Relaxed structures: MgYAl

Films of MgYAl with (10-10) faces were cut to different thicknesses. Each has the bulk's composition, and bare surfaces. The in-plane lattice was held at the bulk's, and all atoms relaxed.

MgYAl (P63/mmc), relaxed in r2SCAN (our DFT code):
{"group": "P6_3/mmc", "cell": {"a": 5.072, "c": 6.174}, "sites": [["Al", "2d", "1/3", "2/3", 0.75], ["Mg", "2a", 0, 0, 0], ["Y", "2c", "1/3", "2/3", 0.25]]}

MgYAl (P63/mmc), relaxed in PBEsol (our DFT code):
{"group": "P6_3/mmc", "cell": {"a": 5.027, "c": 6.122}, "sites": [["Al", "2d", "1/3", "2/3", 0.75], ["Mg", "2a", 0, 0, 0], ["Y", "2c", "1/3", "2/3", 0.25]]}

MgYAl (P63/mmc), relaxed in SOGGA (VASP):
{"group": "P6_3/mmc", "cell": {"a": 5.02, "c": 6.108}, "sites": [["Al", "2d", "1/3", "2/3", 0.75], ["Mg", "2a", 0, 0, 0], ["Y", "2c", "1/3", "2/3", 0.25]]}

The (10-10) surface of MgYAl (P63/mmc), 4.4 Å film, relaxed in r2SCAN (our DFT code):
6
Lattice="5.0722 0 0 0 6.1743 0 0 0 15.9043" pbc="T T F"
Y 2.536 1.544 6.279
Al 2.536 4.631 6.681
Mg 5.072 0 7.952
Mg 5.072 3.087 7.952
Al 2.536 1.544 9.223
Y 2.536 4.631 9.626

The (10-10) surface of MgYAl (P63/mmc), 4.4 Å film, relaxed in PBEsol (our DFT code):
6
Lattice="5.0272 0 0 0 6.1218 0 0 0 15.9043" pbc="T T F"
Y 2.513 1.53 6.283
Al 2.512 4.591 6.707
Mg 5.027 0 7.952
Mg 5.027 3.061 7.952
Al 2.514 1.53 9.198
Y 2.513 4.591 9.621

The (10-10) surface of MgYAl (P63/mmc), 4.4 Å film, relaxed in SOGGA (VASP):
6
Lattice="5.0197 0 0 0 6.1084 0 0 0 15.9043" pbc="T T F"
Y 2.509 1.527 6.272
Al 2.509 4.581 6.717
Mg 5.019 0 7.952
Mg 5.019 3.054 7.952
Al 2.509 1.527 9.187
Y 2.509 4.581 9.632

The (10-10) surface of MgYAl (P63/mmc), 8.7 Å film, relaxed in r2SCAN (our DFT code):
12
Lattice="5.0722 0 0 0 6.1743 0 0 0 20.2578" pbc="T T F"
Y 2.535 1.544 6.388
Al 2.535 4.631 6.472
Mg 5.071 3.107 7.888
Mg 5.071 6.154 7.888
Al 2.535 1.544 9.359
Y 2.535 4.631 9.401
Y 5.071 1.544 10.856
Al 5.071 4.631 10.899
Mg 2.535 0.02 12.37
Mg 2.535 3.067 12.37
Al 5.071 1.544 13.786
Y 5.071 4.631 13.87

The (10-10) surface of MgYAl (P63/mmc), 8.7 Å film, relaxed in PBEsol (our DFT code):
12
Lattice="5.0272 0 0 0 6.1218 0 0 0 20.2578" pbc="T T F"
Y 2.513 1.53 6.434
Al 2.513 4.591 6.517
Mg 5.026 3.079 7.917
Mg 5.026 6.103 7.917
Al 2.513 1.53 9.37
Y 2.513 4.591 9.415
Y 5.026 1.53 10.843
Al 5.026 4.591 10.887
Mg 2.513 0.018 12.341
Mg 2.513 3.042 12.341
Al 5.026 1.53 13.741
Y 5.026 4.591 13.824

The (10-10) surface of MgYAl (P63/mmc), 8.7 Å film, relaxed in SOGGA (VASP):
12
Lattice="5.0197 0 0 0 6.1084 0 0 0 20.2578" pbc="T T F"
Y 2.509 1.527 6.426
Al 2.509 4.581 6.526
Mg 5.019 3.074 7.922
Mg 5.019 6.089 7.922
Al 2.509 1.527 9.363
Y 2.509 4.581 9.421
Y 5.019 1.527 10.836
Al 5.019 4.581 10.895
Mg 2.509 0.019 12.336
Mg 2.509 3.035 12.336
Al 5.019 1.527 13.732
Y 5.019 4.581 13.832

The (10-10) surface of MgYAl (P63/mmc), 13.1 Å film, relaxed in r2SCAN (our DFT code):
18
Lattice="5.0722 0 0 0 6.1743 0 0 0 24.6113" pbc="T T F"
Y 2.535 1.544 6.363
Al 2.535 4.631 6.442
Mg 5.071 3.11 7.858
Mg 5.071 6.152 7.858
Al 2.535 1.544 9.334
Y 2.535 4.631 9.39
Y 5.071 1.544 10.835
Al 5.071 4.631 10.842
Mg 2.535 0 12.306
Mg 2.535 3.087 12.306
Al 5.071 1.544 13.769
Y 5.071 4.631 13.776
Y 2.535 1.544 15.221
Al 2.535 4.631 15.278
Mg 5.071 0.022 16.753
Mg 5.071 3.065 16.753
Al 2.535 1.544 18.17
Y 2.535 4.631 18.248

The (10-10) surface of MgYAl (P63/mmc), 13.1 Å film, relaxed in PBEsol (our DFT code):
18
Lattice="5.0272 0 0 0 6.1218 0 0 0 24.6113" pbc="T T F"
Y 2.512 1.53 6.424
Al 2.513 4.591 6.505
Mg 5.026 3.079 7.901
Mg 5.026 6.103 7.901
Al 2.512 1.53 9.361
Y 2.512 4.591 9.421
Y 5.026 1.53 10.847
Al 5.026 4.591 10.856
Mg 2.513 0 12.306
Mg 2.513 3.061 12.306
Al 5.026 1.53 13.756
Y 5.026 4.591 13.764
Y 2.513 1.53 15.19
Al 2.513 4.591 15.25
Mg 5.026 0.019 16.71
Mg 5.026 3.042 16.71
Al 2.512 1.53 18.107
Y 2.513 4.591 18.187

The (10-10) surface of MgYAl (P63/mmc), 13.1 Å film, relaxed in SOGGA (VASP):
18
Lattice="5.0197 0 0 0 6.1084 0 0 0 24.6113" pbc="T T F"
Y 2.509 1.527 6.421
Al 2.509 4.581 6.516
Mg 5.019 3.073 7.913
Mg 5.019 6.09 7.913
Al 2.509 1.527 9.359
Y 2.509 4.581 9.428
Y 5.019 1.527 10.849
Al 5.019 4.581 10.858
Mg 2.509 0 12.306
Mg 2.509 3.054 12.306
Al 5.019 1.527 13.753
Y 5.019 4.581 13.762
Y 2.509 1.527 15.183
Al 2.509 4.581 15.252
Mg 5.019 0.019 16.699
Mg 5.019 3.035 16.699
Al 2.509 1.527 18.095
Y 2.509 4.581 18.19

The (10-10) surface of MgYAl (P63/mmc), 17.4 Å film, relaxed in r2SCAN (our DFT code):
24
Lattice="5.0722 0 0 0 6.1743 0 0 0 28.9648" pbc="T T F"
Y 2.535 1.544 6.332
Al 2.534 4.631 6.425
Mg 5.071 3.108 7.843
Mg 5.071 6.153 7.843
Al 2.535 1.544 9.306
Y 2.535 4.631 9.368
Y 5.071 1.544 10.827
Al 5.071 4.631 10.814
Mg 2.535 3.089 12.271
Mg 2.535 6.173 12.271
Al 5.071 1.544 13.743
Y 5.071 4.631 13.757
Y 2.535 1.544 15.208
Al 2.535 4.631 15.222
Mg 5.071 0.002 16.694
Mg 5.071 3.086 16.694
Y 2.535 4.631 18.138
Al 2.535 1.544 18.151
Y 5.071 1.544 19.597
Al 5.071 4.631 19.659
Mg 2.535 0.021 21.122
Mg 2.535 3.066 21.122
Al 5.072 1.544 22.54
Y 5.071 4.631 22.633

The (10-10) surface of MgYAl (P63/mmc), 17.4 Å film, relaxed in PBEsol (our DFT code):
24
Lattice="5.0272 0 0 0 6.1218 0 0 0 28.9648" pbc="T T F"
Y 2.512 1.53 6.414
Al 2.512 4.591 6.506
Mg 5.025 3.078 7.905
Mg 5.025 6.105 7.905
Al 2.512 1.53 9.354
Y 2.512 4.591 9.417
Al 5.025 4.591 10.847
Y 5.025 1.53 10.858
Mg 2.512 3.061 12.291
Mg 2.512 6.121 12.291
Al 5.026 1.53 13.751
Y 5.026 4.591 13.764
Y 2.512 1.53 15.201
Al 2.512 4.591 15.214
Mg 5.026 0.001 16.674
Mg 5.026 3.06 16.674
Al 2.513 1.53 18.118
Y 2.513 4.591 18.107
Y 5.026 1.53 19.548
Al 5.026 4.591 19.61
Mg 2.513 0.017 21.06
Mg 2.513 3.044 21.06
Al 5.026 1.53 22.459
Y 5.027 4.591 22.551

The (10-10) surface of MgYAl (P63/mmc), 17.4 Å film, relaxed in SOGGA (VASP):
24
Lattice="5.0197 0 0 0 6.1084 0 0 0 28.9648" pbc="T T F"
Y 2.509 1.527 6.414
Al 2.507 4.581 6.518
Mg 5.018 3.072 7.917
Mg 5.018 6.091 7.917
Al 2.509 1.527 9.354
Y 2.509 4.581 9.426
Y 5.018 1.527 10.861
Al 5.018 4.581 10.852
Mg 2.509 0 12.295
Mg 2.509 3.055 12.295
Al 5.018 1.527 13.751
Y 5.018 4.581 13.765
Y 2.508 1.527 15.2
Al 2.509 4.581 15.214
Mg 5.018 0 16.67
Mg 5.018 3.054 16.67
Al 2.508 1.527 18.113
Y 2.508 4.581 18.104
Y 5.018 1.527 19.539
Al 5.018 4.581 19.611
Mg 2.508 0.017 21.048
Mg 2.508 3.037 21.048
Al 0 1.527 22.446
Y 5.018 4.581 22.551
